Computed properties of SnSi5C4Ge2 (Cm)

The starting structure is that of SiC (F-43m), with 1/6 of the Si replaced by Sn and 1/3 of the C replaced by Ge in one ordered arrangement.

Structure relaxed by r2SCAN in the program VASP. Relaxed separately: PBEsol (GPAW) and the machine-learned potential SevenNet-l3i5.

Computing times, on virtual CPUs of a shared Intel Xeon server
Method | k-points | One run
r2SCAN (VASP) | 9×6×9 | not given
r2SCAN (GPAW) | 9×6×9 | 20 min on 8 CPUs
PBEsol (GPAW) | 9×6×9 | 4.3 min on 8 CPUs
SevenNet-l3i5 | n/a | under 1 s on 1 CPU
One run is the wall time to compute the 12-atom cell from scratch, at fixed geometry with those k-points, plus any analysis of its bands, orbitals and charges, which differs between methods.

The formation energy's elemental references include diamond-cubic C. The density of states is a broadened average over interpolated bands, and can be 20% or more from the value at the Fermi level itself.

Method | Formation energy (eV/atom) | Volume per atom (Å³) | Bulk modulus (GPa) | Density of states within 0.4 eV of E_F (states/eV per atom)
r2SCAN | 0.341 | 14.37 | n/a | 0.08
PBEsol | 0.363 | 14.24 | n/a | 0.14
SevenNet-l3i5 | 0.279 | 14.57 | 106 | n/a

It has no band gap in r2SCAN, and the states at the Fermi level are mainly Ge p and Si p. The tight-binding model GFN1-xTB has no result, as it failed a test of convergence.

At 0 K, SevenNet-l3i5 finds no imaginary vibration in a supercell of 24 atoms. In r2SCAN it is unstable against its elements.

{"space_group": "Cm (No. 8)", "abc_angstrom": [17.73, 3.417, 5.983], "angles": [90, 107.95, 90], "sites": [["C", "2a", 0.9988, 0, 0.9898], ["C", "2a", 0.6782, 0, 0.3362], ["C", "2a", 0.8284, 0, 0.1377], ["C", "2a", 0.1656, 0, 0.8501], ["Si", "2a", 0.3589, 0, 0.3113], ["Si", "2a", 0.7112, 0, 0.0413], ["Si", "2a", 0.0496, 0, 0.7607], ["Si", "2a", 0.8865, 0, 0.9093], ["Si", "2a", 0.197, 0, 0.5385], ["Ge", "2a", 0.3315, 0, 0.6627], ["Ge", "2a", 0.4941, 0, 0.5177], ["Sn", "2a", 0.5501, 0, 0.1947]]}